Relaxed structures: Mg3Zn2CdS3Se3

In Mg3Zn2CdS3Se3, every Mg atom was replaced by Ca, Sn, Hg or Pb. Each began in the structure of Mg3Zn2CdS3Se3, and the atoms and the lattice relaxed within its symmetry.

Ca3Zn2CdS3Se3 (Cm), relaxed in PBEsol (VASP):
{"group": "Cm", "cell": {"a": 14.504, "b": 4.249, "c": 9.984, "beta": 95.52}, "sites": [["Ca", "2a", 0.0639, 0, 0.2409], ["Ca", "2a", 0.2712, 0.5, 0.5999], ["Ca", "2a", 0.3471, 0, 0.2927], ["Cd", "2a", 0.2399, 0.5, 0.941], ["S", "2a", 0.1971, 0, 0.4626], ["S", "2a", 0.3875, 0.5, 0.8273], ["S", "2a", 0.4808, 0, 0.1227], ["Se", "2a", 0.0913, 0.5, 0.7406], ["Se", "2a", 0.2087, 0, 0.0747], ["Se", "2a", 0.4316, 0.5, 0.4492], ["Zn", "2a", 0.073, 0, 0.6043], ["Zn", "2a", 0.4578, 0, 0.894]]}

Ca3Zn2CdS3Se3 (Cm), relaxed in r2SCAN (VASP):
{"group": "Cm", "cell": {"a": 14.636, "b": 4.295, "c": 10.069, "beta": 95.52}, "sites": [["Ca", "2a", 0.0649, 0, 0.2395], ["Ca", "2a", 0.2719, 0.5, 0.5994], ["Ca", "2a", 0.3483, 0, 0.2932], ["Cd", "2a", 0.2376, 0.5, 0.9412], ["S", "2a", 0.1968, 0, 0.4639], ["S", "2a", 0.3859, 0.5, 0.829], ["S", "2a", 0.4818, 0, 0.1218], ["Se", "2a", 0.0905, 0.5, 0.7394], ["Se", "2a", 0.2106, 0, 0.0757], ["Se", "2a", 0.4323, 0.5, 0.4484], ["Zn", "2a", 0.0723, 0, 0.6042], ["Zn", "2a", 0.4572, 0, 0.8942]]}

Sn3Zn2CdS3Se3 (Cm), unstable to distortion according to a learned potential, relaxed in PBEsol (VASP):
{"group": "Cm", "cell": {"a": 14.946, "b": 4.077, "c": 10.373, "beta": 92.49}, "sites": [["Cd", "2a", 0.2184, 0.5, 0.9179], ["S", "2a", 0.1947, 0, 0.4681], ["S", "2a", 0.379, 0.5, 0.844], ["S", "2a", 0.4879, 0, 0.1165], ["Se", "2a", 0.0783, 0.5, 0.7465], ["Se", "2a", 0.2182, 0, 0.0739], ["Se", "2a", 0.4353, 0.5, 0.4593], ["Sn", "2a", 0.0779, 0, 0.2307], ["Sn", "2a", 0.2778, 0.5, 0.5992], ["Sn", "2a", 0.3594, 0, 0.2913], ["Zn", "2a", 0.0755, 0, 0.6089], ["Zn", "2a", 0.4476, 0, 0.8937]]}

Sn3Zn2CdS3Se3 (Cm), unstable to distortion according to a learned potential, relaxed in r2SCAN (VASP):
{"group": "Cm", "cell": {"a": 15.165, "b": 4.072, "c": 10.577, "beta": 92.34}, "sites": [["Cd", "2a", 0.2167, 0.5, 0.9134], ["S", "2a", 0.1947, 0, 0.4758], ["S", "2a", 0.3788, 0.5, 0.851], ["S", "2a", 0.4888, 0, 0.1172], ["Se", "2a", 0.0757, 0.5, 0.7465], ["Se", "2a", 0.2162, 0, 0.0693], ["Se", "2a", 0.4345, 0.5, 0.4579], ["Sn", "2a", 0.081, 0, 0.2244], ["Sn", "2a", 0.2785, 0.5, 0.598], ["Sn", "2a", 0.3636, 0, 0.2908], ["Zn", "2a", 0.0749, 0, 0.6106], ["Zn", "2a", 0.4466, 0, 0.8951]]}

Hg3Zn2CdS3Se3 (Cm), relaxed in PBEsol (VASP):
{"group": "Cm", "cell": {"a": 15.327, "b": 4.095, "c": 9.828, "beta": 105.33}, "sites": [["Cd", "2a", 0.2266, 0.5, 0.9315], ["Hg", "2a", 0.1044, 0, 0.2298], ["Hg", "2a", 0.275, 0.5, 0.5661], ["Hg", "2a", 0.3939, 0, 0.2712], ["S", "2a", 0.0097, 0.5, 0.1301], ["S", "2a", 0.1708, 0, 0.4965], ["S", "2a", 0.3623, 0.5, 0.8296], ["Se", "2a", 0.0636, 0.5, 0.7552], ["Se", "2a", 0.2335, 0, 0.0966], ["Se", "2a", 0.4091, 0.5, 0.4436], ["Zn", "2a", 0.0562, 0, 0.6141], ["Zn", "2a", 0.4449, 0, 0.8857]]}

Hg3Zn2CdS3Se3 (Cm), relaxed in r2SCAN (VASP):
{"group": "Cm", "cell": {"a": 15.442, "b": 4.119, "c": 9.902, "beta": 105.28}, "sites": [["Cd", "2a", 0.2259, 0.5, 0.9313], ["Hg", "2a", 0.1054, 0, 0.2314], ["Hg", "2a", 0.2758, 0.5, 0.5658], ["Hg", "2a", 0.3943, 0, 0.2699], ["S", "2a", 0.0101, 0.5, 0.1292], ["S", "2a", 0.1703, 0, 0.498], ["S", "2a", 0.3623, 0.5, 0.8302], ["Se", "2a", 0.0631, 0.5, 0.7549], ["Se", "2a", 0.2336, 0, 0.0967], ["Se", "2a", 0.4092, 0.5, 0.443], ["Zn", "2a", 0.0551, 0, 0.6139], ["Zn", "2a", 0.445, 0, 0.8857]]}

Pb3Zn2CdS3Se3 (Cm), unstable to distortion according to a learned potential, relaxed in PBEsol (VASP):
{"group": "Cm", "cell": {"a": 15.055, "b": 4.179, "c": 10.449, "beta": 93.39}, "sites": [["Cd", "2a", 0.2217, 0.5, 0.9217], ["Pb", "2a", 0.0753, 0, 0.2281], ["Pb", "2a", 0.2785, 0.5, 0.6006], ["Pb", "2a", 0.3572, 0, 0.2924], ["S", "2a", 0.1908, 0, 0.4713], ["S", "2a", 0.3806, 0.5, 0.8455], ["S", "2a", 0.4844, 0, 0.1115], ["Se", "2a", 0.08, 0.5, 0.7471], ["Se", "2a", 0.2196, 0, 0.0689], ["Se", "2a", 0.4379, 0.5, 0.4602], ["Zn", "2a", 0.0752, 0, 0.6123], ["Zn", "2a", 0.4489, 0, 0.8904]]}

Pb3Zn2CdS3Se3 (Cm), unstable to distortion according to a learned potential, relaxed in r2SCAN (VASP):
{"group": "Cm", "cell": {"a": 15.24, "b": 4.195, "c": 10.574, "beta": 93.58}, "sites": [["Cd", "2a", 0.2206, 0.5, 0.9211], ["Pb", "2a", 0.0767, 0, 0.2264], ["Pb", "2a", 0.2803, 0.5, 0.6], ["Pb", "2a", 0.3591, 0, 0.2904], ["S", "2a", 0.1904, 0, 0.4754], ["S", "2a", 0.3796, 0.5, 0.8483], ["S", "2a", 0.4848, 0, 0.1109], ["Se", "2a", 0.0787, 0.5, 0.7472], ["Se", "2a", 0.2185, 0, 0.0682], ["Se", "2a", 0.4378, 0.5, 0.4597], ["Zn", "2a", 0.0751, 0, 0.6126], ["Zn", "2a", 0.4484, 0, 0.8898]]}
